Monoclinic K4Mn2O5 from first principles

The starting structure is that of K4Fe2O5 (P21/c), with Fe replaced by Mn.

Method
VASP relaxed the atoms and the lattice in PBE+U, with PBE PAW potentials (O, K_sv, Mn_pv), a 520 eV cutoff, Gaussian smearing of 0.05 eV, U = 3.9 eV on Mn d and 4×4×3 k-points along the computed cell's own vectors. r2SCAN was run once at that geometry, with no U, from the same starting spins. The spins are collinear and spin–orbit coupling is left out, so no moment has an orbital part. An atom's moment is the part within a sphere round it, so the atoms' moments needn't add up to the cell's. In a test, such moments on V to Ni lay typically 0.2 to 0.4 μB from measured ordered moments. In a test, a search of spin orders like the one below ended with antiparallel spins for three in four known antiferromagnets, and with parallel ones for seven in eight ferromagnets.

Computing times, on virtual CPUs of a shared server
Method | k-points | Work | Runs | Total CPU time
PBE+U (VASP) | 4×4×3 | 1 cell of 22 atoms, relaxed | 7 | 3.7 h
r2SCAN (VASP) | 4×4×3 | 1 cell of 22 atoms, fixed geometry | 1 | 63 min
A total includes any relaxation, mostly from another method's geometry, and further runs for band edges, spin states, other properties or references, whose cells and meshes can differ.

The PBE+U formation energy is against the pure elements, each relaxed by the same method but with no U on Mn. It includes the fitted corrections of Wang et al. (2021) that the Materials Project uses: −0.687 eV for each O and −1.668 eV for each Mn. In a test on known compounds, such values lay typically 0.05 eV per atom from measured enthalpies, and over 0.18 in one case of ten. It doesn't show whether the crystal is stable against other compounds.

Results
Net spin moment of the 22-atom cell: PBE+U gives 16.00 μB, r2SCAN gives 16.00 μB
Formation energy: PBE+U gives −1.753 eV/atom
Volume: PBE+U gives 17.79 Å³ per atom

In PBE+U the state given has parallel spins, and a gap at the computed k-points. Its spins started with sizes of 5 μB on Mn. The crystal was first relaxed from a start with parallel spins, and two other patterns of signs were then tried at that geometry. The first state is the one given. The nearest other had antiparallel spins that cancel, and lay 96 meV per atom of Mn above it. An order that wasn't tried may lie lower. The relaxation kept the symmetry of the atoms and their starting spins. Any distortions of under 0.02 Å were then averaged out.

Structure
The crystal is monoclinic, P21/c (No. 14), with a = 6.473 Å, b = 6.194 Å, c = 10.065 Å, β = 104.1°. These and the sites are of the conventional cell, and the computed one has 22 atoms.

Element | Site | Position | Spin moment in PBE+U (μB) | Spin moment in r2SCAN (μB)
O | 4e | 0.3960, 0.1416, 0.2716 | −0.05 | 0.03
O | 4e | 0.1375, 0.7612, 0.0957 | −0.07 | 0.03
O | 2b | 1/2, 0, 0 | −0.10 | −0.02
K | 4e | 0.2701, 0.3775, 0.0190 | 0.00 | 0.00
K | 4e | 0.0897, 0.5871, 0.3362 | 0.00 | 0.00
Mn | 4e | 0.5922, 0.3832, 0.3438 | 3.98 | 3.73